Crystal record: TiAgAl2 (I-4m2)

This crystal was modelled from NbAgAl2 (I-4m2; itself made from NbAl3 by substitution) by replacing Nb by Ti.

PBEsol: plane-wave DFT (VASP), gave the structure
PET-OMat-S: machine-learned potential, relaxed for itself

Computing times, on virtual CPUs of a shared server
Method | k-points | One run
PBEsol (VASP) | 10×10×10 | 70 s on 1 CPU
r2SCAN (VASP) | 10×10×10 | 4 min on 2 CPUs
PET-OMat-S | n/a | under 1 s on 1 CPU
One run is the wall time to compute the 4-atom cell from scratch, at fixed geometry with those k-points, plus any analysis of its bands, orbitals and charges, which differs between methods.

The plasma energy is the unscreened one, from the bands' slopes on the Fermi surface, which was sampled on a fine grid of its own, and not on the k-mesh. It is not the plasmon's energy, which is shifted by transitions between bands. Among metals that have been measured, Drude fits to optical data mostly come within 10% of such values for simple and noble metals. They are up to about 40% lower for transition metals and their compounds, and lower still for strongly correlated ones. The mean over directions is a root mean square. The product ρλ of resistivity and mean free path follows from the Fermi surface alone, which was sampled on a fine grid of its own, and not on the k-mesh. It assumes one mean free path λ for all electrons, and gives neither ρ nor λ by itself. The smaller it is, the less resistivity a thin film's or wire's surfaces add. As a guide to real films it is rough: among metals that have been measured, fits to resistivity against thickness match it for some, and are larger for most, at times tenfold. The mean over directions is a harmonic one, and can be far from the value in any one direction: here the values in the basal plane and along c differ by a factor of up to 1.6.

{"space_group": "I-4m2 (No. 119)", "abc_angstrom": [3.887, 3.887, 8.451], "angles": [90, 90, 90], "sites": [["Al", "2b", 0, 0, 0.5], ["Al", "2c", 0, 0.5, 0.25], ["Ti", "2a", 0, 0, 0], ["Ag", "2d", 0.5, 0, 0.25]]}

At 0 K, PBEsol finds no imaginary vibration at the zone centre.

Method | Formation energy (eV/atom) | Volume per atom (Å³) | Drude plasma energy (mean over directions), in eV | Resistivity times mean free path, ρλ (mean over directions), in 10⁻¹⁶ Ω m²
PBEsol | −0.188 | 15.96 | 4.63 | 9.8
PET-OMat-S | −0.172 | 16.46 | n/a | n/a

It has no band gap in PBEsol, and the states at the Fermi level are mainly Ti d.